Relaxed structures: HfZr2N

In HfZr2N, one N atom in 7 was replaced by C, O or F. All runs used one cell of 28 atoms, in which the atoms and the lattice relaxed.

HfZr2N (R-3m), relaxed in PBEsol:
{"group": "R-3m", "cell": {"a": 3.203, "c": 23.436}, "sites": [["Hf", "3a", 0, 0, 0], ["N", "3b", 0, 0, 0.5], ["Zr", "6c", 0, 0, 0.2219]]}

C substituting for N in HfZr2N (R-3m), 1 in 7, relaxed in r2SCAN:
{"group": "R-3", "cell": {"a": 8.578, "c": 23.687}, "sites": [["C", "3a", 0, 0, 0], ["Hf", "3b", 0, 0, 0.5], ["Hf", "18f", 0.048, 0.2385, 0.167], ["N", "18f", 0.0471, 0.2374, 0.6666], ["Zr", "6c", 0, 0, 0.2779], ["Zr", "18f", 0.0468, 0.2378, 0.3886], ["Zr", "18f", 0.0478, 0.2393, 0.9445]]}

C substituting for N in HfZr2N (R-3m), 1 in 7, relaxed in PBEsol:
{"group": "R-3", "cell": {"a": 8.485, "c": 23.48}, "sites": [["C", "3a", 0, 0, 0], ["Hf", "3b", 0, 0, 0.5], ["Hf", "18f", 0.0479, 0.2386, 0.167], ["N", "18f", 0.0474, 0.2378, 0.6666], ["Zr", "6c", 0, 0, 0.2781], ["Zr", "18f", 0.0468, 0.2379, 0.3883], ["Zr", "18f", 0.0478, 0.2394, 0.9445]]}

O substituting for N in HfZr2N (R-3m), 1 in 7, relaxed in r2SCAN:
{"group": "R-3", "cell": {"a": 8.562, "c": 23.613}, "sites": [["Hf", "3a", 0, 0, 0], ["Hf", "18f", 0.0475, 0.8096, 0.6665], ["N", "18f", 0.048, 0.8091, 0.1668], ["O", "3b", 0, 0, 0.5], ["Zr", "6c", 0, 0, 0.2225], ["Zr", "18f", 0.0481, 0.8098, 0.8887], ["Zr", "18f", 0.0483, 0.807, 0.4434]]}

O substituting for N in HfZr2N (R-3m), 1 in 7, relaxed in PBEsol:
{"group": "R-3", "cell": {"a": 8.476, "c": 23.399}, "sites": [["Hf", "3b", 0, 0, 0.5], ["Hf", "18f", 0.0476, 0.2377, 0.1665], ["N", "18f", 0.0477, 0.2384, 0.6668], ["O", "3a", 0, 0, 0], ["Zr", "6c", 0, 0, 0.2778], ["Zr", "18f", 0.0481, 0.2383, 0.3885], ["Zr", "18f", 0.0483, 0.2411, 0.944]]}

F substituting for N in HfZr2N (R-3m), 1 in 7, relaxed in r2SCAN:
{"group": "R-3", "cell": {"a": 8.582, "c": 23.658}, "sites": [["F", "3b", 0, 0, 0.5], ["Hf", "3a", 0, 0, 0], ["Hf", "18f", 0.0489, 0.8111, 0.6664], ["N", "18f", 0.0485, 0.808, 0.1669], ["Zr", "6c", 0, 0, 0.2228], ["Zr", "18f", 0.0474, 0.8091, 0.8881], ["Zr", "18f", 0.0501, 0.7999, 0.4411]]}

F substituting for N in HfZr2N (R-3m), 1 in 7, relaxed in PBEsol:
{"group": "R-3", "cell": {"a": 8.5, "c": 23.427}, "sites": [["F", "3a", 0, 0, 0], ["Hf", "3b", 0, 0, 0.5], ["Hf", "18f", 0.0492, 0.2379, 0.1665], ["N", "18f", 0.0481, 0.2397, 0.6669], ["Zr", "6c", 0, 0, 0.2775], ["Zr", "18f", 0.0476, 0.2382, 0.3879], ["Zr", "18f", 0.0502, 0.2504, 0.9418]]}
